Computed properties of Mg2MnZnO4 (P4mm)

This crystal was modelled from Mg2CdZnO4 (P4mm; itself made from Mg3ZnO4 by substitution) by replacing Cd by Mn.

Method
The geometry is from PBEsol (420 eV cutoff) under symmetry constraints. Values from the machine-learned potential SevenNet-l3i5 follow a separate relaxation.

Computing times, on virtual CPUs of a shared Intel Xeon (Granite Rapids) server
Method | k-points | One run
PBEsol | 13×13×5 | 2.8 min on 1 CPU
HSE06 | 7×7×3 | 74 s on 4 CPUs
SevenNet-l3i5 | n/a | 1 s on 1 CPU
One run is the wall time to compute the 8-atom cell from scratch, at fixed geometry with those k-points, plus any analysis of its bands, orbitals and charges, which differs between methods.

PBEsol often misses the gap of magnetic compounds like this one. The formation energy's elemental references include antiferromagnetic fcc Mn. Bulk Mg2MnZnO4 was computed with parallel spins. At its relaxed geometry under PBEsol, the lower of two antiparallel starts ends about 85 meV per magnetic atom lower, so the moment, gap and stability given are not the ground state's.

Structure
The crystal is tetragonal (P4mm). Its primitive cell in JSON:
{"lattice_angstrom": [[3.0046, 0.0, 0.0], [0.0, 3.0046, 0.0], [0.0, 0.0, 8.6581]], "species": ["O", "O", "O", "O", "Mg", "Mg", "Zn", "Mn"], "fractional": [[0.0, 0.0, 0.2522], [0.5, 0.5, 0.0069], [0.0, 0.0, 0.7461], [0.5, 0.5, 0.4928], [0.0, 0.0, 0.4965], [0.5, 0.5, 0.2498], [0.0, 0.0, 0.0054], [0.5, 0.5, 0.7504]]}

Stability
At 0 K, PBEsol finds no imaginary vibration at the zone centre.

Properties
Method | Formation energy (eV/atom) | Spin moment per atom (μB) | Volume per atom (Å³) | Bulk modulus (GPa)
PBEsol | −2.004 | 0.59 | 9.77 | n/a
SevenNet-l3i5 | n/a | n/a | 10.24 | 134

It has no band gap in PBEsol, and the states at the Fermi level are mainly Mn d.